Computed properties of ZrNbF6 (Fm-3m)

This crystal was modelled from ZrVF6 (Fm-3m) by replacing V by Nb.

How was it computed?
r2SCAN: meta-GGA DFT (VASP), gave the structure
SevenNet-0: machine-learned potential, relaxed for itself

Computing times, on virtual CPUs of a shared server
Method | k-points | One run
r2SCAN (VASP) | 8×8×8 | not given
r2SCAN (GPAW) | 8×8×8 | 3.3 min on 8 CPUs
SevenNet-0 | n/a | under 1 s on 1 CPU
One run is the wall time to compute the 8-atom cell from scratch, at fixed geometry with those k-points, plus any analysis of its bands, orbitals and charges, which differs between methods.

The density of states is a broadened average over interpolated bands, and can be 20% or more from the value at the Fermi level itself.

Where are the atoms?
The crystal is cubic (Fm-3m). Its primitive cell in POSCAR format:
ZrNbF6
1.0
0 4.1563 4.1563
4.1563 0 4.1563
4.1563 4.1563 0
F Nb Zr
6 1 1
Direct
0.7514 0.7514 0.2486
0.7514 0.2486 0.7514
0.2486 0.2486 0.7514
0.7514 0.2486 0.2486
0.2486 0.7514 0.7514
0.2486 0.7514 0.2486
0.5 0.5 0.5
0 0 0

What is known of its stability?
At 0 K, SevenNet-0 finds it unstable against strain.

What does the calculation predict?
Formation energy (eV/atom): r2SCAN gives −3.216
Volume per atom (Å³): r2SCAN gives 17.95, SevenNet-0 gives 19.16
Density of states at E_F (states/eV per atom): r2SCAN gives 1.09

It has no band gap in r2SCAN, and the states at the Fermi level are mainly Nb d.